Crystal record: LiCa4TaNb2O12 (I4/mmm)

This crystal was built from LiSr4Ta3O12 (Im-3m) by replacing 66.7% of the Ta by Nb in an ordered pattern, then replacing Sr by Ca.

VASP relaxed the cell in HSE06, with PBE PAW potentials (Li_sv, O, Ca_sv, Nb_sv, Ta_pv), a 520 eV cutoff, Gaussian smearing of 0.02 eV, 25% exact exchange screened at 0.2 1/Å, and energies, forces and stresses corrected to twice the k-points along each axis by r2SCAN's change. A copy was also relaxed with r2SCAN (VASP).

Computing times, on virtual CPUs of a shared Intel Xeon server
Method | k-points | One run
HSE06 (VASP) | 2×2×2 | 5.5 min on 16 CPUs
r2SCAN (VASP) | 4×4×4 | 5.7 min on 2 CPUs
MS1 (VASP) | 4×4×4 | 5.9 min on 2 CPUs
MN15 (VASP) | 2×2×2 | 7.3 min on 8 CPUs
G0W0@r2SCAN (VASP) | 2×2×2 | 14 min on 16 CPUs
evGW@r2SCAN (VASP) | 2×2×2 | 18 min on 16 CPUs
One run is the wall time to compute the 20-atom cell from scratch, at fixed geometry with those k-points, plus any analysis of its bands, orbitals and charges, which differs between methods. Semilocal runs correct the energies, forces and stresses of HSE06 (VASP) for a coarse k-mesh, and a single run's time leaves them out.

A machine-learned potential finds that this structure, once disturbed, distorts and gains at least 146 meV per atom. The HSE06 k-mesh is coarse, which can put its gap about 0.1 eV off.

The crystal is tetragonal (I4/mmm). Its primitive cell in extended XYZ format, in Å:
20
Lattice="-3.9654 3.9587 3.9587 3.9654 -3.9587 3.9587 3.9654 3.9587 -3.9587" pbc="T T T"
Li 0 0 0
O 1.983 0 3.959
O 1.983 3.959 0
O 0 1.98 3.959
O 3.965 1.979 0
O 3.965 0 1.979
O 0 3.959 1.98
O 2.058 0 0
O 5.873 0 0
O 0 2.071 0
O 0 5.846 0
O 0 0 2.071
O 0 0 5.846
Ca 1.983 1.979 1.979
Ca -1.983 1.979 1.979
Ca 1.983 1.979 -1.979
Ca 1.983 -1.979 1.979
Ta 3.965 0 0
Nb 0 3.959 0
Nb 0 0 3.959

At 0 K, the machine-learned potential MACE-MPA-0 finds it unstable, with imaginary vibration at the zone centre (down to 225i cm⁻¹).

Band gap (eV): HSE06 gives 4.01, r2SCAN gives 2.81
Formation energy (eV/atom): HSE06 gives −2.883, r2SCAN gives −3.050
Volume per atom (Å³): HSE06 gives 12.43, r2SCAN gives 12.49
Harmonic-mean electron mass (m_e): r2SCAN gives 0.768

In HSE06 the gap is indirect; the conduction edge is mainly Nb d. evGW@r2SCAN tends to overestimate gaps. The self-consistent evGW@r2SCAN in the program VASP gives a band gap of 4.79 eV. MN15 typically makes a semiconductor's gap 1.1 eV too wide. The hybrid MN15 in the program VASP disagrees on the band gap, giving 5.90 eV.